Relaxed structures: K2ScRuO6

In K2ScRuO6, one Sc atom in 4 was replaced by Ca, La or Lu. All runs used one cell of 40 atoms, in which the atoms and the lattice relaxed.

K2ScRuO6 (Fm-3m), relaxed in r2SCAN+SOC:
{"group": "Fm-3m", "cell": {"a": 7.952}, "sites": [["K", "8c", 0.25, 0.25, 0.25], ["O", "24e", 0, 0, 0.2637], ["Ru", "4b", 0, 0, 0.5], ["Sc", "4a", 0, 0, 0]]}

Ca substituting for Sc in K2ScRuO6 (Fm-3m), 1 in 4, relaxed in r2SCAN:
{"group": "Pm-3m", "cell": {"a": 8.027}, "sites": [["Ca", "1a", 0, 0, 0], ["K", "8g", 0.2513, 0.2513, 0.2513], ["O", "6e", 0, 0, 0.2754], ["O", "6f", 0.2649, 0.5, 0.5], ["O", "12h", 0, 0.237, 0.5], ["Ru", "1b", 0.5, 0.5, 0.5], ["Ru", "3d", 0, 0, 0.5], ["Sc", "3c", 0, 0.5, 0.5]]}

Ca substituting for Sc in K2ScRuO6 (Fm-3m), 1 in 4, relaxed in PBEsol:
{"group": "Pm-3m", "cell": {"a": 7.998}, "sites": [["Ca", "1a", 0, 0, 0], ["K", "8g", 0.2513, 0.2513, 0.2513], ["O", "6e", 0, 0, 0.2743], ["O", "6f", 0.2642, 0.5, 0.5], ["O", "12h", 0, 0.2375, 0.5], ["Ru", "1b", 0.5, 0.5, 0.5], ["Ru", "3d", 0, 0, 0.5], ["Sc", "3c", 0, 0.5, 0.5]]}

Ca substituting for Sc in K2ScRuO6 (Fm-3m), 1 in 4, relaxed in r2SCAN+SOC:
{"group": "Pm-3m", "cell": {"a": 8.027}, "sites": [["Ca", "1a", 0, 0, 0], ["K", "8g", 0.2513, 0.2513, 0.2513], ["O", "6e", 0, 0, 0.2754], ["O", "6f", 0.2649, 0.5, 0.5], ["O", "12h", 0, 0.237, 0.5], ["Ru", "1b", 0.5, 0.5, 0.5], ["Ru", "3d", 0, 0, 0.5], ["Sc", "3c", 0, 0.5, 0.5]]}

La substituting for Sc in K2ScRuO6 (Fm-3m), 1 in 4, relaxed in r2SCAN:
{"group": "Pm-3m", "cell": {"a": 8.106}, "sites": [["K", "8g", 0.255, 0.255, 0.255], ["La", "1a", 0, 0, 0], ["O", "6e", 0, 0, 0.2776], ["O", "6f", 0.2653, 0.5, 0.5], ["O", "12h", 0, 0.236, 0.5], ["Ru", "1b", 0.5, 0.5, 0.5], ["Ru", "3d", 0, 0, 0.5], ["Sc", "3c", 0, 0.5, 0.5]]}

La substituting for Sc in K2ScRuO6 (Fm-3m), 1 in 4, relaxed in PBEsol:
{"group": "Pm-3m", "cell": {"a": 8.076}, "sites": [["K", "8g", 0.255, 0.255, 0.255], ["La", "1a", 0, 0, 0], ["O", "6e", 0, 0, 0.2766], ["O", "6f", 0.2647, 0.5, 0.5], ["O", "12h", 0, 0.2365, 0.5], ["Ru", "1b", 0.5, 0.5, 0.5], ["Ru", "3d", 0, 0, 0.5], ["Sc", "3c", 0, 0.5, 0.5]]}

La substituting for Sc in K2ScRuO6 (Fm-3m), 1 in 4, relaxed in r2SCAN+SOC:
{"group": "Pm-3m", "cell": {"a": 8.105}, "sites": [["K", "8g", 0.255, 0.255, 0.255], ["La", "1a", 0, 0, 0], ["O", "6e", 0, 0, 0.2776], ["O", "6f", 0.2653, 0.5, 0.5], ["O", "12h", 0, 0.236, 0.5], ["Ru", "1b", 0.5, 0.5, 0.5], ["Ru", "3d", 0, 0, 0.5], ["Sc", "3c", 0, 0.5, 0.5]]}

Lu substituting for Sc in K2ScRuO6 (Fm-3m), 1 in 4, relaxed in r2SCAN:
{"group": "Pm-3m", "cell": {"a": 7.995}, "sites": [["K", "8g", 0.2519, 0.2519, 0.2519], ["Lu", "1a", 0, 0, 0], ["O", "6e", 0, 0, 0.2679], ["O", "6f", 0.264, 0.5, 0.5], ["O", "12h", 0, 0.2362, 0.5], ["Ru", "1b", 0.5, 0.5, 0.5], ["Ru", "3d", 0, 0, 0.5], ["Sc", "3c", 0, 0.5, 0.5]]}

Lu substituting for Sc in K2ScRuO6 (Fm-3m), 1 in 4, relaxed in PBEsol:
{"group": "Pm-3m", "cell": {"a": 7.967}, "sites": [["K", "8g", 0.252, 0.252, 0.252], ["Lu", "1a", 0, 0, 0], ["O", "6e", 0, 0, 0.2674], ["O", "6f", 0.2635, 0.5, 0.5], ["O", "12h", 0, 0.2368, 0.5], ["Ru", "1b", 0.5, 0.5, 0.5], ["Ru", "3d", 0, 0, 0.5], ["Sc", "3c", 0, 0.5, 0.5]]}

Lu substituting for Sc in K2ScRuO6 (Fm-3m), 1 in 4, relaxed in r2SCAN+SOC:
{"group": "Pm-3m", "cell": {"a": 7.993}, "sites": [["K", "8g", 0.2519, 0.2519, 0.2519], ["Lu", "1a", 0, 0, 0], ["O", "6e", 0, 0, 0.2677], ["O", "6f", 0.264, 0.5, 0.5], ["O", "12h", 0, 0.2362, 0.5], ["Ru", "1b", 0.5, 0.5, 0.5], ["Ru", "3d", 0, 0, 0.5], ["Sc", "3c", 0, 0.5, 0.5]]}
